CrNbO4 (Cmmm)

This crystal was built from VNbO4 (Cmmm; itself made from VO2 by substitution) by replacing V by Cr.

How was it computed?
The DFT code relaxed the cell in PBE, with the DFT code's soft PAW datasets, plane waves to 420 eV, Gaussian smearing of 0.1 eV. A copy was also relaxed with the machine-learned potential MACE-MPA-0.

Computing times, on virtual CPUs of a shared Intel Xeon (Granite Rapids) server
Method | k-points | One run
PBE | 8×8×12 | 2.8 min on 1 CPU
HSE06 | 4×4×7 | 2.9 min on 1 CPU
MACE-MPA-0 | n/a | under 1 s on 1 CPU
One run is the wall time to compute the 6-atom cell from scratch, at fixed geometry with those k-points, plus any analysis of its bands, orbitals and charges, which differs between methods.

A machine-learned potential finds that this structure, once disturbed, distorts and gains at least 6 meV per atom. PBE often misses the gap of magnetic compounds like this one. Bulk CrNbO4 was computed with parallel spins. At its relaxed geometry under PBE, the lower of two antiparallel starts ends within 15 meV per magnetic atom, so the true order is left open.

Where are the atoms?
The crystal is orthorhombic (Cmmm). Its primitive cell in fractional coordinates:
a, b, c = 4.647, 4.647, 3.056 Å; α, β, γ = 90°, 90°, 88.99°
O 0.6951 0.3049 0
O 0.3049 0.6951 0
O 0.8028 0.8028 0.5
O 0.1972 0.1972 0.5
Cr 0.5 0.5 0.5
Nb 0 0 0

What is known of its stability?
At 0 K, PBE finds it unstable, with imaginary vibration at the zone centre (down to 100i cm⁻¹).

What does the calculation predict?
Property | Method and value
Formation energy (eV/atom) | PBE gives −2.335
Spin moment per atom (μB) | PBE gives 0.50
Volume per atom (Å³) | PBE gives 11.00, MACE-MPA-0 gives 11.34
Bulk modulus (GPa) | MACE-MPA-0 gives 210

It has no band gap in PBE, and the states at the Fermi level are mainly Cr d, O p and Nb d.

What has been measured?
The measured band gap is 2.39 eV (Androš Dubraja et al., 2019; on samples of about this composition whose sites are disordered), while PBE gives 0.00 eV.